Relaxed structures: MgB2Si2

One point defect at a time was put into MgB2Si2: Si vacancy; Mg vacancy; Si-on-Mg antisite. The perfect cell has 30 atoms. Its lattice was held, and the atoms relaxed.

MgB2Si2 (P21/c), relaxed in r2SCAN (VASP):
{"group": "P2_1/c", "cell": {"a": 3.398, "b": 7.147, "c": 6.601, "beta": 120.98}, "sites": [["B", "4e", 0.2502, 0.2045, 0.7504], ["Mg", "2a", 0, 0, 0], ["Si", "4e", 0.4317, 0.6845, 0.9314]]}

MgB2Si2 (P21/c), relaxed in PBEsol (VASP):
{"group": "P2_1/c", "cell": {"a": 3.397, "b": 7.092, "c": 6.581, "beta": 121.08}, "sites": [["B", "4e", 0.248, 0.1996, 0.7483], ["Mg", "2a", 0, 0, 0], ["Si", "4e", 0.4362, 0.6801, 0.9354]]}

A neutral Si vacancy in MgB2Si2 (P21/c), 30-atom cell, relaxed in r2SCAN (VASP):
29
Lattice="5.6597 0 3.3979 0 7.1469 0 -5.6597 0 6.7958" pbc="T T T"
B 1.412 1.429 1.712
Si -0.324 2.348 1.703
Si 0.405 4.897 1.702
B -1.414 5.683 1.705
Mg -0.051 0.026 3.388
Si 2.464 1.207 3.363
B -1.411 2.159 3.4
B 1.397 5.075 3.41
Si -2.452 5.834 3.402
Si 3.224 5.779 3.401
B 4.152 2.138 3.546
B -4.213 1.293 5.099
B 1.457 1.449 5.082
Si -0.317 2.321 5.084
Mg -2.872 3.555 5.078
Mg 2.792 3.598 5.124
Si 0.372 4.941 5.107
B -1.438 5.688 5.099
B -1.503 2.082 6.632
Si -3.244 1.244 6.829
Si 2.459 1.315 6.791
B -4.27 5.046 6.788
B 1.396 5.061 6.797
Si -2.455 5.777 6.799
Mg -0.071 0.095 6.876
Mg -2.5 3.423 8.5
Si 0.401 4.995 8.491
B -1.436 5.624 8.491
Mg -0.087 0.114 10.112

A neutral Si vacancy in MgB2Si2 (P21/c), 30-atom cell, relaxed in PBEsol (VASP):
29
Lattice="5.6359 0 3.3973 0 7.0924 0 -5.6359 0 6.7945" pbc="T T T"
B 1.419 1.391 1.713
Si -0.303 2.342 1.703
Si 0.387 4.843 1.705
B -1.417 5.671 1.707
Mg -0.036 0.026 3.394
Si 2.491 1.179 3.358
B -1.394 2.162 3.403
B 1.383 5.002 3.412
Si -2.465 5.824 3.403
Si 3.196 5.759 3.402
B 4.174 2.151 3.513
B -4.217 1.309 5.099
B 1.473 1.417 5.073
Si -0.289 2.323 5.086
Mg -2.846 3.535 5.078
Mg 2.79 3.569 5.121
Si 0.351 4.874 5.107
B -1.442 5.684 5.1
B -1.467 2.088 6.652
Si -3.214 1.227 6.82
Si 2.456 1.297 6.795
B -4.264 4.954 6.785
B 1.38 4.981 6.799
Si -2.474 5.776 6.795
Mg -0.062 0.081 6.881
Mg -2.55 3.425 8.492
Si 0.367 4.885 8.489
B -1.443 5.61 8.487
Mg -0.076 0.096 10.107

A neutral Mg vacancy in MgB2Si2 (P21/c), 30-atom cell, relaxed in r2SCAN (VASP):
{"group": "P-1", "cell": {"a": 6.601, "b": 7.147, "c": 8.844, "alpha": 90.0, "beta": 98.81, "gamma": 90.0}, "sites": [["B", "2i", 0.0064, 0.7853, 0.2461], ["B", "2i", 0.1651, 0.7098, 0.9147], ["B", "2i", 0.1656, 0.2911, 0.418], ["B", "2i", 0.3321, 0.2066, 0.0848], ["B", "2i", 0.3335, 0.7932, 0.584], ["B", "2i", 0.497, 0.2882, 0.748], ["Mg", "1a", 0, 0, 0], ["Mg", "2i", 0.1722, 0.5019, 0.669], ["Mg", "2i", 0.3318, 0.9986, 0.3327], ["Si", "2i", 0.0476, 0.8124, 0.4736], ["Si", "2i", 0.121, 0.3189, 0.1911], ["Si", "2i", 0.2243, 0.673, 0.1385], ["Si", "2i", 0.2832, 0.1935, 0.8586], ["Si", "2i", 0.3805, 0.815, 0.8112], ["Si", "2i", 0.4527, 0.3135, 0.5227]]}

A neutral Mg vacancy in MgB2Si2 (P21/c), 30-atom cell, relaxed in PBEsol (VASP):
{"group": "P-1", "cell": {"a": 6.581, "b": 7.092, "c": 8.828, "alpha": 90.0, "beta": 98.59, "gamma": 90.0}, "sites": [["B", "2i", 0.0073, 0.7874, 0.2456], ["B", "2i", 0.1645, 0.706, 0.914], ["B", "2i", 0.166, 0.2953, 0.4181], ["B", "2i", 0.3326, 0.2003, 0.0852], ["B", "2i", 0.3328, 0.7991, 0.5839], ["B", "2i", 0.4964, 0.293, 0.7476], ["Mg", "1a", 0, 0, 0], ["Mg", "2i", 0.1711, 0.5031, 0.6678], ["Mg", "2i", 0.3328, 0.9983, 0.3324], ["Si", "2i", 0.0457, 0.8174, 0.4736], ["Si", "2i", 0.123, 0.3217, 0.1908], ["Si", "2i", 0.2248, 0.6688, 0.138], ["Si", "2i", 0.2837, 0.1915, 0.8585], ["Si", "2i", 0.3788, 0.8205, 0.8118], ["Si", "2i", 0.4548, 0.3184, 0.5216]]}

A neutral Si-on-Mg antisite in MgB2Si2 (P21/c), 30-atom cell, relaxed in r2SCAN (VASP):
30
Lattice="5.6597 0 3.3979 0 7.1469 0 -5.6597 0 6.7958" pbc="T T T"
B 1.628 1.956 1.678
Si -0.345 2.295 1.756
Si 0.361 4.847 1.759
Si 2.465 1.513 3.41
B -1.393 2.111 3.437
Si 3.172 5.635 3.394
Si -2.475 5.908 3.386
Mg 5.636 7.044 3.405
Mg 0.002 0.026 3.511
B 4.342 2 3.483
B 1.316 5.092 3.472
Mg -2.827 3.569 5.014
B 1.423 1.497 5.104
Si -0.364 2.35 5.137
B 4.226 5.707 5.076
B -1.467 5.771 5.123
Mg 2.827 3.585 5.194
Si 0.315 4.908 5.16
Mg -0.009 0.017 6.829
Si -3.184 1.209 6.779
Si 2.477 1.238 6.794
B -1.454 2.308 6.826
B -4.231 4.849 6.827
B 1.394 5.022 6.839
Si -2.535 5.974 6.796
Si -2.815 3.591 7.779
B 1.404 1.332 8.491
Si 0.36 4.733 8.518
B -1.586 5.278 8.455
Si -0.365 2.265 8.554

A neutral Si-on-Mg antisite in MgB2Si2 (P21/c), 30-atom cell, relaxed in PBEsol (VASP):
30
Lattice="5.6359 0 3.3973 0 7.0924 0 -5.6359 0 6.7945" pbc="T T T"
Mg 0.006 7.004 0.019
B 1.632 1.914 1.682
Si -0.334 2.291 1.762
Si 0.344 4.782 1.755
Si 2.474 1.399 3.403
B -1.385 2.113 3.439
Si 3.134 5.695 3.39
Si -2.477 5.861 3.382
Mg -0.013 0.015 3.499
B 4.326 2.012 3.48
B 1.307 5.011 3.47
Mg -2.816 3.541 5.019
B 1.421 1.442 5.1
Si -0.347 2.337 5.135
Mg 2.812 3.553 5.136
B -1.467 5.739 5.116
B 4.204 5.698 5.074
Si 0.299 4.839 5.162
Mg -0.018 0.013 6.832
Si -3.155 1.211 6.77
Si 2.473 1.221 6.792
B -1.433 2.31 6.828
B -4.219 4.802 6.83
B 1.379 4.963 6.838
Si -2.536 5.936 6.79
Si -2.795 3.575 7.83
B 1.405 1.313 8.489
Si 0.346 4.7 8.525
B -1.586 5.279 8.459
Si -0.354 2.267 8.552
